Relaxed structures: Al5P2As3

In Al5P2As3, one Al atom in 15 (site 3 of 5) was replaced by Si, Zn or Pb. All runs used one cell of 30 atoms, in which the atoms and the lattice relaxed.

Si substituting for Al (site 3 of 5) in Al5P2As3 (R3m), 1 in 15, relaxed in r2SCAN (VASP):
30
Lattice="0.01 6.8498 0.0024 5.937 -3.4163 0.0024 -1.9916 -1.1499 -16.0266" pbc="T T T"
As 1.974 -1.142 -13.694
As -0.005 2.275 -13.702
As 3.953 2.286 -13.699
Al 3.954 -2.283 -12.86
Al 1.976 1.144 -12.86
Al -0.003 4.561 -12.871
As 3.959 -2.287 -10.396
As 1.975 1.15 -10.396
As -0.012 4.556 -10.403
Al 0.008 -0.014 -9.574
Al 3.943 -0.005 -9.566
Al 1.977 3.442 -9.572
As 0.022 -0.018 -7.106
As 3.937 -0.008 -7.095
As 1.981 3.456 -7.103
Si 1.978 -1.139 -6.314
Al 0.008 2.28 -6.251
Al 3.964 2.295 -6.249
P 1.97 -1.144 -4.027
P -0.001 2.277 -3.923
P 3.957 2.289 -3.921
Al 3.961 -2.279 -3.23
Al 1.982 1.148 -3.23
Al -0.006 4.559 -3.233
P 3.948 -2.271 -0.866
P 1.983 1.132 -0.866
P 0.015 4.571 -0.867
Al 0 0.002 -0.135
Al 3.965 0.008 -0.13
Al 1.988 3.427 -0.133

Si substituting for Al (site 3 of 5) in Al5P2As3 (R3m), 1 in 15, relaxed in PBEsol (VASP) (doubtful: it relaxed to a cell whose proportions differ from the given one's by over 8%):
30
Lattice="0.0115 6.8425 -0.006 5.9315 -3.4113 -0.006 -1.9564 -1.1295 -16.0521" pbc="T T T"
As 2.001 -1.123 -13.726
As 0.024 2.288 -13.741
As 3.979 2.301 -13.747
Al 3.983 -2.262 -12.894
Al 2.006 1.163 -12.894
Al 0.028 4.574 -12.909
As 3.984 -2.272 -10.428
As 1.998 1.169 -10.428
As 0.009 4.563 -10.441
Al 0.04 -0.003 -9.6
Al 3.963 0.009 -9.603
Al 2.002 3.461 -9.606
As 0.049 -0.017 -7.124
As 3.933 -0.008 -7.127
As 1.995 3.476 -7.13
Si 1.991 -1.129 -6.303
Al 0.023 2.288 -6.261
Al 3.977 2.3 -6.267
P 1.967 -1.143 -4.022
P 0.003 2.275 -3.929
P 3.957 2.29 -3.935
Al 3.96 -2.273 -3.23
Al 1.985 1.148 -3.23
Al -0.002 4.556 -3.23
P 3.942 -2.267 -0.87
P 1.981 1.129 -0.87
P 0.014 4.565 -0.868
Al -0.001 0.004 -0.139
Al 3.965 0.01 -0.137
Al 1.988 3.421 -0.145

Zn substituting for Al (site 3 of 5) in Al5P2As3 (R3m), 1 in 15, relaxed in r2SCAN (VASP):
30
Lattice="-0.0014 6.8342 0.0002 5.9179 -3.4183 0.0002 -1.9731 -1.1392 -16.2011" pbc="T T T"
As 1.971 -1.14 -13.855
As -0.001 2.279 -13.852
As 3.945 2.276 -13.852
Al 3.943 -2.279 -13.004
Al 1.971 1.137 -13.004
Al -0.001 4.556 -13.001
As 3.939 -2.277 -10.551
As 1.971 1.132 -10.551
As 0.002 4.558 -10.548
Al -0.007 0.003 -9.68
Al 3.948 0.001 -9.679
Al 1.97 3.409 -9.679
As 0.009 -0.005 -7.242
As 3.935 -0.007 -7.241
As 1.971 3.427 -7.242
Al -0.002 2.278 -6.358
Al 3.943 2.277 -6.357
Zn 1.969 -1.141 -6.305
P 1.974 -1.139 -3.966
P 0 2.278 -3.989
P 3.945 2.278 -3.988
Al 3.932 -2.271 -3.237
Al 1.972 1.123 -3.237
Al 0.013 4.564 -3.237
P 3.951 -2.281 -0.855
P 1.973 1.145 -0.855
P -0.004 4.554 -0.855
Al 0.003 -0.001 -0.112
Al 3.943 -0.002 -0.114
Al 1.972 3.42 -0.112

Zn substituting for Al (site 3 of 5) in Al5P2As3 (R3m), 1 in 15, relaxed in PBEsol (VASP) (doubtful: it relaxed to a cell whose proportions differ from the given one's by over 8%):
30
Lattice="-0.0016 6.8348 0.0002 5.9183 -3.4188 0.0002 -1.9732 -1.1392 -16.1991" pbc="T T T"
As 1.97 -1.141 -13.86
As -0.002 2.279 -13.857
As 3.944 2.276 -13.857
Al 3.943 -2.28 -13.003
Al 1.97 1.137 -13.003
Al -0.002 4.556 -13
As 3.938 -2.277 -10.549
As 1.971 1.131 -10.549
As 0.003 4.559 -10.546
Al -0.009 0.003 -9.67
Al 3.949 0.001 -9.67
Al 1.97 3.408 -9.67
As 0.022 -0.012 -7.23
As 3.925 -0.012 -7.23
As 1.973 3.442 -7.23
Al 0 2.278 -6.356
Al 3.945 2.278 -6.356
Zn 1.973 -1.139 -6.298
P 1.974 -1.139 -3.97
P 0 2.279 -3.985
P 3.945 2.278 -3.985
Al 3.932 -2.271 -3.24
Al 1.972 1.123 -3.24
Al 0.013 4.565 -3.24
P 3.951 -2.282 -0.859
P 1.972 1.145 -0.859
P -0.005 4.554 -0.859
Al 0.003 -0.002 -0.12
Al 3.942 -0.003 -0.122
Al 1.972 3.421 -0.12

Pb substituting for Al (site 3 of 5) in Al5P2As3 (R3m), 1 in 15, spin-polarized, relaxed in r2SCAN (VASP):
30
Lattice="0.0006 6.9124 0.0002 5.9866 -3.4556 0.0002 -1.9964 -1.1526 -16.2874" pbc="T T T"
As 1.989 -1.155 -13.94
As -0.001 2.307 -13.906
As 3.994 2.302 -13.906
Al 3.978 -2.298 -13.094
Al 1.995 1.138 -13.094
Al 0.01 4.614 -13.082
As 3.964 -2.289 -10.632
As 1.995 1.121 -10.632
As 0.026 4.623 -10.623
Al -0.037 0.022 -9.802
Al 4.025 0.02 -9.8
Al 1.997 3.414 -9.802
As -0.255 0.149 -7.366
As 4.241 0.145 -7.362
As 1.998 3.161 -7.366
Pb 1.993 -1.153 -6.48
Al 0.001 2.304 -6.362
Al 3.992 2.305 -6.361
P -0.001 2.305 -3.982
P 3.992 2.303 -3.982
P 1.996 -1.151 -3.778
Al 4.005 -2.313 -3.194
Al 1.994 1.169 -3.194
Al -0.011 4.602 -3.192
P 4.006 -2.314 -0.821
P 1.994 1.171 -0.821
P -0.009 4.603 -0.819
Al 0.009 -0.003 -0.081
Al 3.984 -0.004 -0.103
Al 1.998 3.466 -0.081

Pb substituting for Al (site 3 of 5) in Al5P2As3 (R3m), 1 in 15, spin-polarized, relaxed in PBEsol (VASP) (doubtful: it relaxed to a cell whose proportions differ from the given one's by over 8%):
30
Lattice="0.0004 6.9122 0.0004 5.9864 -3.4557 0.0004 -1.9973 -1.1531 -16.2832" pbc="T T T"
As 1.988 -1.156 -13.947
As -0.002 2.308 -13.91
As 3.993 2.301 -13.909
Al 3.977 -2.298 -13.096
Al 1.994 1.137 -13.096
Al 0.009 4.613 -13.081
As 3.962 -2.29 -10.631
As 1.993 1.12 -10.631
As 0.024 4.622 -10.619
Al -0.036 0.021 -9.799
Al 4.021 0.017 -9.795
Al 1.996 3.415 -9.798
As -0.239 0.143 -7.359
As 4.227 0.137 -7.353
As 2 3.178 -7.358
Pb 1.993 -1.153 -6.455
Al 0.003 2.305 -6.349
Al 3.994 2.306 -6.348
P -0.002 2.305 -3.973
P 3.991 2.302 -3.973
P 1.995 -1.152 -3.767
Al 4.006 -2.315 -3.195
Al 1.993 1.17 -3.195
Al -0.015 4.6 -3.192
P 4.007 -2.315 -0.824
P 1.994 1.171 -0.824
P -0.009 4.603 -0.82
Al 0.011 -0.004 -0.092
Al 3.982 -0.005 -0.117
Al 1.998 3.468 -0.092
